Computed properties of Ag3BiO6 (Cmmm)

This crystal was derived from Cu3BiO6 (Cmmm) by replacing Cu by Ag.

VASP relaxed the cell in r2SCAN, with PBE PAW potentials (O, Ag, Bi_d), a 520 eV cutoff, Gaussian smearing of 0.1 eV. A copy was also relaxed with PBEsol (VASP), the machine-learned potential SevenNet-l3i5 and BEEF-vdW (VASP).

Computing times, on virtual CPUs of a shared Intel Xeon server
Method | k-points | One run
r2SCAN (VASP) | 6×6×10 | not given
r2SCAN (GPAW) | 6×6×10 | 6.7 min on 8 CPUs
PBEsol (VASP) | 6×6×10 | not given
BEEF-vdW (VASP) | 6×6×10 | not given
revTPSS (VASP) | 6×6×10 | not given
SevenNet-l3i5 | n/a | 1.1 s on 1 CPU
One run is the wall time to compute the 10-atom cell from scratch, at fixed geometry with those k-points, plus any analysis of its bands, orbitals and charges, which differs between methods.

A machine-learned potential finds that this structure, once disturbed, distorts and gains at least 27 meV per atom. BEEF-vdW is a GGA with nonlocal correlation for dispersion forces, fitted with surface chemistry in mind. The density of states is a broadened average over interpolated bands, and can be 20% or more from the value at the Fermi level itself.

Method | Formation energy (eV/atom) | Volume per atom (Å³) | Density of states at E_F (states/eV per atom)
r2SCAN | −0.335 | 13.51 | 0.78
PBEsol | −0.354 | 13.31 | 0.86
SevenNet-l3i5 | −0.262 | 14.15 | n/a
BEEF-vdW | −0.274 | 14.33 | 0.99

It has no band gap in r2SCAN, and the states at the Fermi level are mainly O p and Ag d. In GPAW, r2SCAN gives a formation energy of −0.273 eV/atom. The hybrid HSE06 in the program VASP has no result, as it failed a test of convergence.

At 0 K, SevenNet-l3i5 finds it unstable, with imaginary vibration at the zone centre (down to 226i cm⁻¹).

The crystal is orthorhombic (Cmmm). Its primitive cell in POSCAR format:
Ag3BiO6
1.0
3.6181 -5.2291 0
3.6181 5.2291 0
0 0 3.5694
O Ag Bi
6 3 1
Direct
0.8472 0.1528 0.5
0.1528 0.8472 0.5
0.8307 0.5732 0
0.1693 0.4268 0
0.5732 0.8307 0
0.4268 0.1693 0
0.5 0.5 0
0 0.5 0.5
0.5 0 0.5
0 0 0